Relaxed structures: YTlP2Se6

One point defect at a time was put into YTlP2Se6: Se vacancy (site 2 of 6); Se vacancy (site 5 of 6); P-on-Se antisite (site 6 of 6). The perfect cell has 40 atoms. Its lattice was held, and the atoms relaxed.

YTlP2Se6 (P21), relaxed in r2SCAN:
{"group": "P2_1", "cell": {"a": 6.814, "b": 7.61, "c": 10.383, "beta": 91.42}, "sites": [["P", "2a", 0.1836, 0.2892, 0.8259], ["P", "2a", 0.3093, 0.5075, 0.7075], ["Se", "2a", 0.0933, 0.6956, 0.2557], ["Se", "2a", 0.0995, 0.7188, 0.7324], ["Se", "2a", 0.127, 0.4133, 0.0154], ["Se", "2a", 0.3483, 0.4134, 0.5162], ["Se", "2a", 0.42, 0.0898, 0.8322], ["Se", "2a", 0.4326, 0.0861, 0.1695], ["Tl", "2a", 0.1822, 0.0006, 0.4935], ["Y", "2a", 0.2842, 0.7773, 0.998]]}

YTlP2Se6 (P21), relaxed in PBEsol:
{"group": "P2_1", "cell": {"a": 6.705, "b": 7.46, "c": 10.093, "beta": 90.83}, "sites": [["P", "2a", 0.1875, 0.2869, 0.8234], ["P", "2a", 0.3135, 0.5086, 0.7011], ["Se", "2a", 0.0946, 0.6893, 0.2597], ["Se", "2a", 0.0979, 0.7229, 0.7311], ["Se", "2a", 0.1291, 0.4149, 0.0194], ["Se", "2a", 0.3521, 0.4113, 0.5035], ["Se", "2a", 0.4239, 0.0911, 0.1731], ["Se", "2a", 0.43, 0.0849, 0.8274], ["Tl", "2a", 0.1813, 0.0011, 0.4903], ["Y", "2a", 0.2864, 0.7805, 0.9983]]}

A neutral Se vacancy (site 2 of 6) in YTlP2Se6 (P21), 40-atom cell, relaxed in r2SCAN:
39
Lattice="6.8145 7.6101 -0.0182 6.8145 -7.6101 -0.0182 -6.585 0 -10.362" pbc="T T T"
Y -1.695 2.068 -10.361
Se 1.116 -4.471 -10.237
Y -4.563 -1.683 -10.177
Se 1.023 3.21 -10.238
Se 4.185 -3.129 -8.693
Se 3.182 0.648 -8.717
Se -2.599 -3.15 -8.558
P -1.004 -1.612 -8.557
P 5.804 -1.62 -8.632
Se -3.629 0.658 -8.547
Se 0.879 -2.307 -7.743
Se 6.343 1.652 -7.672
Se 0.807 5.297 -7.649
Se -0.449 1.644 -7.549
P 4.896 0.054 -7.422
P -1.878 0.037 -7.3
Se 4.563 -0.639 -5.435
Se -2.223 -0.71 -5.332
Tl 8.238 0.121 -5.241
Tl 5.755 3.717 -5.188
Tl 5.52 -3.801 -5.116
Tl 1.342 -0.076 -5.143
Se 2.383 -4.332 -4.983
Se 2.513 3.037 -5.04
P 2.194 3.807 -3.074
P 1.873 -3.53 -3.006
Se 7.586 -2.177 -2.852
Se 6.198 -6.081 -2.69
Se 6.208 1.462 -2.646
P 8.072 2.295 -1.862
Se 2.803 0.565 -1.752
Se 9.681 0.75 -1.8
P 1.273 2.176 -1.822
Se 3.917 4.41 -1.789
Se 3.723 -3.098 -1.738
Se 5.961 -0.68 -0.18
Se 6.052 6.91 -0.231
Y 8.776 -1.695 -0.102
Y 11.698 2.126 -0.066

A neutral Se vacancy (site 2 of 6) in YTlP2Se6 (P21), 40-atom cell, relaxed in PBEsol:
39
Lattice="6.705 7.4601 0.0174 6.705 -7.4601 0.0174 -6.5327 0 -10.1085" pbc="T T T"
Y -1.749 2.044 -10.082
Se 1.065 -4.369 -9.906
Y -4.537 -1.633 -9.934
Se 0.966 3.158 -9.909
Se 4.005 -3.094 -8.385
Se 3.027 0.678 -8.412
P -1.062 -1.601 -8.304
P 5.644 -1.599 -8.344
Se -3.683 0.677 -8.287
Se 4.033 4.33 -8.27
Se 0.828 -2.312 -7.478
Se 6.218 1.654 -7.406
Se 0.758 5.144 -7.39
Se -0.483 1.645 -7.332
P 4.755 0.063 -7.126
P -1.922 0.038 -7.046
Se -2.243 -0.716 -5.068
Se 4.448 -0.645 -5.132
Tl 8.067 0.099 -5.091
Se 2.349 -4.278 -4.951
Tl 1.289 -0.046 -5.041
Se 2.488 2.981 -5.019
Tl 5.651 3.66 -4.969
Tl 5.414 -3.724 -4.916
P 1.846 -3.441 -2.981
P 2.175 3.751 -3.041
Se 7.431 -2.102 -2.745
Se 6.086 -6.006 -2.627
Se 6.093 1.382 -2.577
P 1.275 2.123 -1.792
P 7.963 2.236 -1.795
Se 3.713 -3.025 -1.713
Se 2.819 0.518 -1.739
Se 9.584 0.7 -1.747
Se 3.899 4.367 -1.746
Se 5.849 -0.654 -0.187
Se 12.643 -0.661 -0.224
Y 4.801 -5.356 -0.019
Y 8.643 -1.633 -0.045

A neutral Se vacancy (site 5 of 6) in YTlP2Se6 (P21), 40-atom cell, relaxed in r2SCAN:
39
Lattice="6.8145 7.6101 -0.0182 6.8145 -7.6101 -0.0182 -6.585 0 -10.362" pbc="T T T"
Y -1.701 -5.418 -10.359
Y 2.115 -1.863 -10.3
Se 1.076 -4.545 -10.193
Se 1.107 3.21 -10.244
Se 3.088 0.628 -8.867
P 5.748 -1.572 -8.663
Se 4.205 -3.158 -8.64
Se -3.637 0.683 -8.644
Se 4.102 4.507 -8.637
P -1.075 -1.621 -8.524
Se 0.8 5.395 -7.764
Se 0.777 -2.368 -7.651
Se -0.481 1.65 -7.58
Se 6.182 1.718 -7.641
P 4.786 0.065 -7.481
P -1.948 0.067 -7.323
Se 4.407 -0.619 -5.5
Se -2.314 -0.671 -5.353
Tl 8.087 0.073 -5.321
Tl 5.674 -3.706 -5.176
Tl 1.247 0.009 -5.199
Se 2.537 -4.535 -4.976
Se 2.442 3.214 -5.009
Tl 5.676 3.749 -4.982
P 2.167 -3.838 -2.977
P 2.189 3.905 -3.011
Se 0.751 -2.188 -2.787
Se 6.198 -6.055 -2.705
Se 7.682 -1.994 -2.721
Se 6.393 1.427 -2.598
Se 3.927 -3.137 -1.767
Se 2.881 0.698 -1.798
P 1.275 2.215 -1.829
P 8.355 2.057 -1.719
Se 3.916 4.413 -1.702
Se 12.744 -0.599 -0.263
Y 1.928 -1.678 -0.061
Se 5.985 -0.702 -0.135
Y 4.987 2.073 -0.028

A neutral Se vacancy (site 5 of 6) in YTlP2Se6 (P21), 40-atom cell, relaxed in PBEsol:
39
Lattice="6.705 7.4601 0.0174 6.705 -7.4601 0.0174 -6.5327 0 -10.1085" pbc="T T T"
Y 2.042 -1.78 -10.025
Se 0.982 -4.422 -9.879
Se 1.074 3.146 -9.919
Se 2.923 0.651 -8.516
P 5.577 -1.56 -8.371
Se -3.683 0.711 -8.381
Se 4.016 -3.135 -8.339
P -1.137 -1.612 -8.268
Se 3.907 4.385 -8.332
Se 0.751 5.235 -7.52
Se 0.725 -2.376 -7.401
Se -0.5 1.649 -7.36
Se 6.057 1.722 -7.391
P 4.654 0.069 -7.166
P -1.98 0.073 -7.062
Se 4.341 -0.614 -5.164
Tl 7.959 0.088 -5.205
Se -2.318 -0.689 -5.086
Tl 1.225 -0.018 -5.08
Se 2.495 -4.424 -4.961
Tl 5.582 -3.627 -4.963
Se 2.396 3.113 -4.992
Tl 5.55 3.651 -4.793
P 2.155 3.833 -2.994
P 2.153 -3.753 -2.942
Se 6.073 -5.999 -2.65
Se 0.696 -2.138 -2.698
Se 7.548 -1.895 -2.661
Se 6.331 1.331 -2.517
Se 2.888 0.662 -1.771
P 1.253 2.164 -1.799
Se 3.916 -3.015 -1.74
Se 3.893 4.35 -1.677
P 8.297 1.983 -1.637
Se 12.508 -0.564 -0.234
Se 5.867 -0.68 -0.142
Y 1.908 -1.607 -0.045
Y 4.892 2.051 0.002
Y 11.446 2.159 0.029

A neutral P-on-Se antisite (site 6 of 6) in YTlP2Se6 (P21), 40-atom cell, relaxed in r2SCAN:
40
Lattice="6.8145 7.6101 -0.0182 6.8145 -7.6101 -0.0182 -6.585 0 -10.362" pbc="T T T"
Y 5.109 2.112 -10.364
Y -4.654 -1.703 -10.343
Y -1.694 2.132 -10.331
Se 1.077 -4.44 -10.222
Se 1.107 3.129 -10.204
P -3.597 0.584 -8.825
Se -2.632 -3.143 -8.641
Se 4.143 -3.118 -8.63
P -1.049 -1.589 -8.573
P 5.758 -1.608 -8.565
Se 3.152 0.673 -8.605
Se 0.824 -2.305 -7.723
Se 0.806 5.29 -7.689
Se -0.545 1.66 -7.572
Se 6.334 1.658 -7.594
P -2.059 0.085 -7.438
P 4.88 0.056 -7.337
Se -2.343 -0.673 -5.423
Se 4.535 -0.67 -5.358
Tl 1.306 -0.005 -5.298
Tl 8.168 0.012 -5.249
Tl 5.672 -3.822 -5.143
Tl 5.679 3.864 -5.149
Se 2.484 -4.454 -5.019
Se 2.51 3.104 -5.012
P 2.179 -3.737 -3.027
P 2.184 3.853 -3.038
Se 7.558 -2.152 -2.811
Se 0.738 -2.133 -2.775
Se 6.24 -6.131 -2.666
Se 6.243 1.502 -2.678
Se 3.912 -3.145 -1.762
Se 9.719 0.685 -1.769
P 1.287 2.203 -1.797
P 8.106 2.203 -1.822
Se 3.911 4.466 -1.773
Se 2.895 0.686 -1.694
Se 6.003 -0.653 -0.177
Se 12.76 -0.665 -0.174
Y 8.772 -1.679 -0.041

A neutral P-on-Se antisite (site 6 of 6) in YTlP2Se6 (P21), 40-atom cell, relaxed in PBEsol:
40
Lattice="6.705 7.4601 0.0174 6.705 -7.4601 0.0174 -6.5327 0 -10.1085" pbc="T T T"
Y -4.599 -1.606 -10.059
Y -1.766 2.053 -10.038
Y 4.945 2.106 -10.047
Se 1.015 -4.336 -9.897
Se 1.029 3.1 -9.889
P -3.687 0.642 -8.424
Se 3.959 -3.116 -8.327
P -1.105 -1.56 -8.282
P 5.576 -1.601 -8.272
Se 2.975 0.686 -8.329
Se 3.99 4.366 -8.33
Se 0.787 -2.324 -7.467
Se 0.747 5.135 -7.429
Se -0.532 1.663 -7.344
Se 6.171 1.651 -7.332
P -2.092 0.124 -7.155
P 4.703 0.058 -7.049
Tl 8.181 0.039 -5.263
Tl 1.205 -0.02 -5.167
Se -2.236 -0.705 -5.124
Se 4.354 -0.682 -5.064
Se 2.465 -4.386 -4.987
Se 2.47 3 -4.988
Tl 5.569 3.751 -4.954
Tl 5.571 -3.714 -4.946
P 2.154 -3.651 -2.986
P 2.162 3.786 -3.007
Se 7.45 -2.032 -2.762
Se 0.689 -2.057 -2.712
Se 6.101 -6.044 -2.602
Se 6.127 1.404 -2.633
P 1.275 2.141 -1.771
P 7.98 2.142 -1.757
Se 3.893 -3.029 -1.723
Se 2.89 0.631 -1.714
Se 9.622 0.651 -1.713
Se 3.9 4.385 -1.735
Se 5.889 -0.643 -0.167
Se 12.539 -0.63 -0.135
Y 8.648 -1.632 -0.002
